Relaxed structures: ZnS

Films of ZnS with (11-20) faces were cut to different thicknesses. Each has the bulk's composition, and bare surfaces. The in-plane lattice was held at the bulk's, and all atoms relaxed.

The (11-20) surface of ZnS (R3m), 5.8 Å film, relaxed in PBE (VASP):
30
Lattice="15.8947 0 0 -0.9319 6.6006 0 0 0 16.8487" pbc="T T F"
S 7.217 0.006 6.398
S 0.693 1.17 6.401
S 13.096 2.883 6.378
S 3.415 4.006 6.368
S 9.714 4.64 6.375
Zn 2.79 1.893 6.888
Zn 15.306 2.999 6.853
Zn 5.572 4.495 6.853
Zn 11.928 4.768 6.88
Zn 8.5 6.481 6.877
Zn 0.152 0.08 8.424
S 3.99 0.605 8.424
Zn 6.385 0.898 8.424
S 10.196 1.452 8.424
Zn 12.545 1.81 8.424
S 6.765 3.245 8.424
Zn 9.131 3.603 8.424
S 0.22 4.529 8.424
Zn 2.588 4.85 8.424
S 12.732 6.304 8.424
Zn 2.79 1.893 9.96
Zn 15.306 2.999 9.995
Zn 5.572 4.495 9.996
Zn 11.928 4.768 9.969
Zn 8.5 6.481 9.972
S 0.693 1.17 10.447
S 7.217 0.006 10.451
S 13.096 2.883 10.471
S 3.415 4.006 10.481
S 9.714 4.64 10.474
